Relaxed structures: TaMoN

In TaMoN, every Mo atom was replaced by Zr or Nb. Each began in the structure of TaMoN, and the atoms and the lattice relaxed within its symmetry.

TaMoN (P4/nmm), relaxed in optPBE-vdW (VASP):
{"group": "P4/nmm", "origin": 2, "cell": {"a": 3.102, "c": 7.868}, "sites": [["Mo", "2c", 0.25, 0.25, 0.4034], ["N", "2c", 0.25, 0.25, 0.124], ["Ta", "2c", 0.25, 0.25, 0.8341]]}

TaZrN (P4/nmm), relaxed in PBEsol (VASP):
{"group": "P4/nmm", "origin": 2, "cell": {"a": 3.085, "c": 9.114}, "sites": [["N", "2c", 0.25, 0.25, 0.1273], ["Ta", "2c", 0.25, 0.25, 0.8882], ["Zr", "2c", 0.25, 0.25, 0.3731]]}

TaZrN (P4/nmm), relaxed in optPBE-vdW (VASP):
{"group": "P4/nmm", "origin": 2, "cell": {"a": 3.123, "c": 9.236}, "sites": [["N", "2c", 0.25, 0.25, 0.1276], ["Ta", "2c", 0.25, 0.25, 0.888], ["Zr", "2c", 0.25, 0.25, 0.374]]}

TaZrN (P4/nmm), relaxed in LDA (GPAW):
{"group": "P4/nmm", "origin": 2, "cell": {"a": 3.055, "c": 9.049}, "sites": [["N", "2c", 0.25, 0.25, 0.1273], ["Ta", "2c", 0.25, 0.25, 0.888], ["Zr", "2c", 0.25, 0.25, 0.3723]]}

TaNbN (P4/nmm), relaxed in optPBE-vdW (VASP):
{"group": "P4/nmm", "origin": 2, "cell": {"a": 3.157, "c": 8.038}, "sites": [["N", "2c", 0.25, 0.25, 0.1191], ["Nb", "2c", 0.25, 0.25, 0.3994], ["Ta", "2c", 0.25, 0.25, 0.8396]]}

TaNbN (P4/nmm), relaxed in LDA (GPAW):
{"group": "P4/nmm", "origin": 2, "cell": {"a": 3.096, "c": 7.846}, "sites": [["N", "2c", 0.25, 0.25, 0.1214], ["Nb", "2c", 0.25, 0.25, 0.3992], ["Ta", "2c", 0.25, 0.25, 0.8438]]}

TaZrN (P4/nmm), held on the lattice of TaMoN, relaxed in PBEsol (VASP):
{"group": "P4/nmm", "origin": 2, "cell": {"a": 3.068, "c": 7.754}, "sites": [["N", "2c", 0.25, 0.25, 0.1181], ["Ta", "2c", 0.25, 0.25, 0.8498], ["Zr", "2c", 0.25, 0.25, 0.3965]]}

TaZrN (P4/nmm), held on the lattice of TaMoN, relaxed in optPBE-vdW (VASP):
{"group": "P4/nmm", "origin": 2, "cell": {"a": 3.102, "c": 7.868}, "sites": [["N", "2c", 0.25, 0.25, 0.1151], ["Ta", "2c", 0.25, 0.25, 0.847], ["Zr", "2c", 0.25, 0.25, 0.3958]]}

TaZrN (P4/nmm), held on the lattice of TaMoN, relaxed in LDA (GPAW):
{"group": "P4/nmm", "origin": 2, "cell": {"a": 3.044, "c": 7.686}, "sites": [["N", "2c", 0.25, 0.25, 0.119], ["Ta", "2c", 0.25, 0.25, 0.8501], ["Zr", "2c", 0.25, 0.25, 0.3973]]}

TaZrN (P4/nmm), held on the lattice of TaMoN, relaxed in r2SCAN (VASP):
{"group": "P4/nmm", "origin": 2, "cell": {"a": 3.081, "c": 7.83}, "sites": [["N", "2c", 0.25, 0.25, 0.1136], ["Ta", "2c", 0.25, 0.25, 0.8446], ["Zr", "2c", 0.25, 0.25, 0.3974]]}
